Relaxed structures: Zn2SSe

Biaxial strain was applied to Zn2SSe in the (0001) plane. Positive strain is tensile. The atoms and the rest of the lattice relaxed, so that the only stress is the imposed one.

Zn2SSe (P3m1), +1% biaxial strain in the (0001) plane, relaxed in PBEsol (VASP):
{"group": "P3m1", "cell": {"a": 3.924, "c": 18.968}, "sites": [["S", "1a", 0, 0, 0.124], ["S", "1b", "1/3", "2/3", 0.9636], ["S", "1c", "2/3", "1/3", 0.4567], ["Se", "1a", 0, 0, 0.6226], ["Se", "1b", "1/3", "2/3", 0.2892], ["Se", "1c", "2/3", "1/3", 0.796], ["Zn", "1a", 0, 0, 0.001], ["Zn", "1a", 0, 0, 0.4933], ["Zn", "1b", "1/3", "2/3", 0.1604], ["Zn", "1b", "1/3", "2/3", 0.8412], ["Zn", "1c", "2/3", "1/3", 0.3344], ["Zn", "1c", "2/3", "1/3", 0.6676]]}

Zn2SSe (P3m1), +2% biaxial strain in the (0001) plane, relaxed in PBEsol (VASP):
{"group": "P3m1", "cell": {"a": 3.963, "c": 18.85}, "sites": [["S", "1a", 0, 0, 0.1244], ["S", "1b", "1/3", "2/3", 0.9639], ["S", "1c", "2/3", "1/3", 0.4571], ["Se", "1a", 0, 0, 0.6232], ["Se", "1b", "1/3", "2/3", 0.2898], ["Se", "1c", "2/3", "1/3", 0.7964], ["Zn", "1a", 0, 0, 0.0005], ["Zn", "1a", 0, 0, 0.493], ["Zn", "1b", "1/3", "2/3", 0.1601], ["Zn", "1b", "1/3", "2/3", 0.8406], ["Zn", "1c", "2/3", "1/3", 0.3339], ["Zn", "1c", "2/3", "1/3", 0.6671]]}

Zn2SSe (P3m1), +3% biaxial strain in the (0001) plane, other dimensions held, relaxed in PBEsol (VASP):
{"group": "P3m1", "cell": {"a": 4.002, "c": 19.089}, "sites": [["S", "1a", 0, 0, 0.124], ["S", "1b", "1/3", "2/3", 0.9636], ["S", "1c", "2/3", "1/3", 0.4568], ["Se", "1a", 0, 0, 0.6232], ["Se", "1b", "1/3", "2/3", 0.2897], ["Se", "1c", "2/3", "1/3", 0.7964], ["Zn", "1a", 0, 0, 0.0007], ["Zn", "1a", 0, 0, 0.4934], ["Zn", "1b", "1/3", "2/3", 0.1602], ["Zn", "1b", "1/3", "2/3", 0.8408], ["Zn", "1c", "2/3", "1/3", 0.3339], ["Zn", "1c", "2/3", "1/3", 0.6673]]}
